Relaxed structures: Fe3CoPtNi

Films of Fe3CoPtNi with (11-20) faces were cut to different thicknesses. Each has the bulk's composition, and bare surfaces. The in-plane lattice was held at the bulk's, and all atoms relaxed.

The (11-20) surface of Fe3CoPtNi (P3m1), 4.0 Å film, spin-polarized, relaxed in LDA:
12
Lattice="4.9596 0 0 0 6.8826 0 0 0 14.9869" pbc="T T F"
Fe 3.433 5.797 6.34
Fe 1.514 1.087 6.368
Fe 0.033 3.443 6.486
Pt 2.513 3.436 6.578
Ni 4.034 1.226 6.668
Co 0.873 5.658 6.709
Co 0.873 2.217 8.278
Ni 4.034 4.667 8.319
Pt 2.513 6.877 8.409
Fe 0.033 0.001 8.501
Fe 3.433 2.356 8.647
Fe 1.514 4.529 8.619

The (11-20) surface of Fe3CoPtNi (P3m1), 6.0 Å film, spin-polarized, relaxed in LDA:
18
Lattice="4.9596 0 0 0 6.8826 0 0 0 16.9738" pbc="T T F"
Fe 1.044 1.139 6.498
Ni 3.636 1.173 6.477
Pt 2.446 3.417 6.541
Co 1.425 5.714 6.52
Fe 4.064 5.73 6.54
Fe 4.927 3.409 6.6
Pt 2.487 0.036 8.487
Fe 4.952 0.034 8.487
Co 1.163 2.282 8.487
Fe 3.796 2.287 8.487
Fe 1.006 4.644 8.487
Ni 3.585 4.613 8.487
Pt 2.446 3.417 10.433
Fe 4.927 3.409 10.374
Fe 4.064 5.73 10.434
Fe 1.044 1.139 10.476
Ni 3.636 1.173 10.497
Co 1.425 5.714 10.454

The (11-20) surface of Fe3CoPtNi (P3m1), 7.9 Å film, spin-polarized, relaxed in LDA:
24
Lattice="4.9596 0 0 0 6.8826 0 0 0 18.9607" pbc="T T F"
Fe 1.03 1.14 6.516
Ni 3.624 1.189 6.502
Pt 2.475 3.426 6.53
Co 1.387 5.692 6.519
Fe 4.032 5.736 6.527
Fe 4.951 3.425 6.584
Pt 2.472 0.012 8.469
Fe 4.94 0.005 8.462
Co 1.272 2.296 8.487
Fe 3.915 2.291 8.511
Fe 1.016 4.606 8.495
Ni 3.603 4.594 8.476
Fe 3.915 5.733 10.45
Fe 1.016 1.164 10.466
Ni 3.603 1.152 10.485
Fe 4.94 3.446 10.499
Pt 2.472 3.454 10.492
Co 1.272 5.738 10.473
Co 1.387 2.251 12.442
Fe 4.032 2.294 12.434
Fe 1.03 4.581 12.445
Pt 2.475 6.868 12.431
Fe 4.951 6.866 12.377
Ni 3.624 4.63 12.458
